Relaxed structures: TiNbN2

In TiNbN2, every Ti atom was replaced by Cr, Zr, Mo or Hf. Each began in the structure of TiNbN2, and the atoms and the lattice relaxed within its symmetry.

ZrNbN2 (P-6m2), held on the lattice of TiNbN2, relaxed in PBEsol (VASP):
{"group": "P-6m2", "cell": {"a": 2.937, "c": 5.297}, "sites": [["N", "2g", 0, 0, 0.2405], ["Nb", "1c", "1/3", "2/3", 0], ["Zr", "1f", "2/3", "1/3", 0.5]]}
